Relaxed structures: In4AsBi3

In In4AsBi3, every As atom was replaced by P or Sb. Each began in the structure of In4AsBi3, and the atoms and the lattice relaxed within its symmetry.

In4AsBi3 (P-43m), relaxed in rev-vdW-DF2 (VASP):
{"group": "P-43m", "cell": {"a": 6.64}, "sites": [["As", "1a", 0, 0, 0], ["Bi", "3c", 0, 0.5, 0.5], ["In", "4e", 0.2376, 0.2376, 0.2376]]}

In4AsBi3 (P-43m), relaxed in SG4 (VASP):
{"group": "P-43m", "cell": {"a": 6.557}, "sites": [["As", "1a", 0, 0, 0], ["Bi", "3c", 0, 0.5, 0.5], ["In", "4e", 0.2372, 0.2372, 0.2372]]}

In4AsBi3 (P-43m), relaxed in r2SCAN+D3(BJ)+SOC (our DFT code):
{"group": "P-43m", "cell": {"a": 6.57}, "sites": [["As", "1a", 0, 0, 0], ["Bi", "3c", 0, 0.5, 0.5], ["In", "4e", 0.2371, 0.2371, 0.2371]]}

In4AsBi3 (P-43m), relaxed in HISS (our DFT code):
{"group": "P-43m", "cell": {"a": 6.536}, "sites": [["As", "1a", 0, 0, 0], ["Bi", "3c", 0, 0.5, 0.5], ["In", "4e", 0.2379, 0.2379, 0.2379]]}

In4AsBi3 (P-43m), relaxed in optB88-vdW (CP2K):
{"group": "P-43m", "cell": {"a": 6.719}, "sites": [["As", "1a", 0, 0, 0], ["Bi", "3c", 0, 0.5, 0.5], ["In", "4e", 0.2375, 0.2375, 0.2375]]}

In4PBi3 (P-43m), relaxed in SG4 (VASP):
{"group": "P-43m", "cell": {"a": 6.498}, "sites": [["Bi", "3c", 0, 0.5, 0.5], ["In", "4e", 0.2322, 0.2322, 0.2322], ["P", "1a", 0, 0, 0]]}

In4PBi3 (P-43m), relaxed in r2SCAN+D3(BJ)+SOC (our DFT code):
{"group": "P-43m", "cell": {"a": 6.516}, "sites": [["Bi", "3c", 0, 0.5, 0.5], ["In", "4e", 0.2324, 0.2324, 0.2324], ["P", "1a", 0, 0, 0]]}

In4PBi3 (P-43m), relaxed in HISS (our DFT code):
{"group": "P-43m", "cell": {"a": 6.48}, "sites": [["Bi", "3c", 0, 0.5, 0.5], ["In", "4e", 0.2333, 0.2333, 0.2333], ["P", "1a", 0, 0, 0]]}

In4PBi3 (P-43m), relaxed in optB88-vdW (CP2K):
{"group": "P-43m", "cell": {"a": 6.657}, "sites": [["Bi", "3c", 0, 0.5, 0.5], ["In", "4e", 0.2325, 0.2325, 0.2325], ["P", "1a", 0, 0, 0]]}

In4SbBi3 (P-43m), relaxed in rev-vdW-DF2 (VASP):
{"group": "P-43m", "cell": {"a": 6.749}, "sites": [["Bi", "3c", 0, 0.5, 0.5], ["In", "4e", 0.2465, 0.2465, 0.2465], ["Sb", "1a", 0, 0, 0]]}

In4SbBi3 (P-43m), relaxed in SG4 (VASP):
{"group": "P-43m", "cell": {"a": 6.667}, "sites": [["Bi", "3c", 0, 0.5, 0.5], ["In", "4e", 0.2463, 0.2463, 0.2463], ["Sb", "1a", 0, 0, 0]]}

In4SbBi3 (P-43m), relaxed in r2SCAN+D3(BJ)+SOC (our DFT code):
{"group": "P-43m", "cell": {"a": 6.684}, "sites": [["Bi", "3c", 0, 0.5, 0.5], ["In", "4e", 0.2464, 0.2464, 0.2464], ["Sb", "1a", 0, 0, 0]]}

In4SbBi3 (P-43m), relaxed in HISS (our DFT code):
{"group": "P-43m", "cell": {"a": 6.647}, "sites": [["Bi", "3c", 0, 0.5, 0.5], ["In", "4e", 0.2467, 0.2467, 0.2467], ["Sb", "1a", 0, 0, 0]]}

In4SbBi3 (P-43m), relaxed in optB88-vdW (CP2K):
{"group": "P-43m", "cell": {"a": 6.832}, "sites": [["Bi", "3c", 0, 0.5, 0.5], ["In", "4e", 0.2462, 0.2462, 0.2462], ["Sb", "1a", 0, 0, 0]]}

In4PBi3 (P-43m), held on the lattice of In4AsBi3, relaxed in r2SCAN (our DFT code):
{"group": "P-43m", "cell": {"a": 6.594}, "sites": [["Bi", "3c", 0, 0.5, 0.5], ["In", "4e", 0.2331, 0.2331, 0.2331], ["P", "1a", 0, 0, 0]]}

In4PBi3 (P-43m), held on the lattice of In4AsBi3, relaxed in PBEsol (our DFT code):
{"group": "P-43m", "cell": {"a": 6.561}, "sites": [["Bi", "3c", 0, 0.5, 0.5], ["In", "4e", 0.2327, 0.2327, 0.2327], ["P", "1a", 0, 0, 0]]}

In4PBi3 (P-43m), held on the lattice of In4AsBi3, relaxed in SG4 (VASP):
{"group": "P-43m", "cell": {"a": 6.556}, "sites": [["Bi", "3c", 0, 0.5, 0.5], ["In", "4e", 0.2322, 0.2322, 0.2322], ["P", "1a", 0, 0, 0]]}

In4PBi3 (P-43m), held on the lattice of In4AsBi3, relaxed in r2SCAN+D3(BJ)+SOC (our DFT code):
{"group": "P-43m", "cell": {"a": 6.57}, "sites": [["Bi", "3c", 0, 0.5, 0.5], ["In", "4e", 0.2324, 0.2324, 0.2324], ["P", "1a", 0, 0, 0]]}

In4PBi3 (P-43m), held on the lattice of In4AsBi3, relaxed in HISS (our DFT code):
{"group": "P-43m", "cell": {"a": 6.536}, "sites": [["Bi", "3c", 0, 0.5, 0.5], ["In", "4e", 0.2334, 0.2334, 0.2334], ["P", "1a", 0, 0, 0]]}

In4PBi3 (P-43m), held on the lattice of In4AsBi3, relaxed in optB88-vdW (CP2K):
{"group": "P-43m", "cell": {"a": 6.719}, "sites": [["Bi", "3c", 0, 0.5, 0.5], ["In", "4e", 0.2324, 0.2324, 0.2324], ["P", "1a", 0, 0, 0]]}
